Crystal record: Pb7STe6 (C2/m)

The starting structure is that of PbTe (Fm-3m), with 1/7 of the Te replaced by S in one ordered arrangement.

r2SCAN: meta-GGA DFT (VASP), gave the structure
HSE06: hybrid DFT (VASP), at the r2SCAN geometry
PBEsol: plane-wave DFT (Quantum ESPRESSO), relaxed for itself
SevenNet-0: machine-learned potential, relaxed for itself

Computing times, on virtual CPUs of a shared Intel Xeon server
Method | k-points | One run
r2SCAN (VASP) | 6×6×2 | not given
PBEsol (Quantum ESPRESSO) | 6×6×2 | 6 min on 8 CPUs
HSE06 (VASP) | 3×3×1 | not given
sX-LDA (VASP) | 3×3×1 | not given
SevenNet-0 | n/a | under 1 s on 1 CPU
One run is the wall time to compute the 14-atom cell from scratch, at fixed geometry with those k-points, plus any analysis of its bands, orbitals and charges, which differs between methods.

Spin-orbit coupling is left out of the properties listed below, though the crystal holds Pb and Te. The formation energy's elemental references include the S8 molecule.

The crystal is monoclinic (C2/m). Its primitive cell in extended XYZ format, in Å:
14
Lattice="-2.2842 -7.5734 0.0028 2.2842 -7.5734 0.0028 0 1.4122 13.6083" pbc="T T T"
S 0 0 0
Te 0 -9.76 11.722
Te 0 -5.551 9.763
Te 0 -1.344 7.865
Te 0 -12.39 5.749
Te 0 -8.184 3.851
Te 0 -3.975 1.892
Pb 0 -11.011 8.763
Pb 0 -6.867 6.807
Pb 0 -2.724 4.851
Pb 0 -13.754 2.732
Pb 0 -9.438 0.873
Pb 0 -4.297 12.741
Pb 0 0.02 10.882

Property | Method and value
Band gap (eV) | r2SCAN gives 0.94, HSE06 gives 1.06, PBEsol gives 0.49
Formation energy (eV/atom) | r2SCAN gives −0.519, PBEsol gives −0.386, SevenNet-0 gives −0.445
Volume per atom (Å³) | r2SCAN gives 33.63, PBEsol gives 32.12, SevenNet-0 gives 34.14
Bulk modulus (GPa) | SevenNet-0 gives 38
Harmonic-mean hole mass (m_e) | r2SCAN gives 0.14, PBEsol gives 0.11

In r2SCAN the valence edge is mainly Te p and Pb s; the conduction edge is mainly Pb p and Te s. The tight-binding model GFN1-xTB disagrees on the volume per atom, giving 28.89 Å³.

At 0 K, SevenNet-0 finds no imaginary vibration in a supercell of 56 atoms.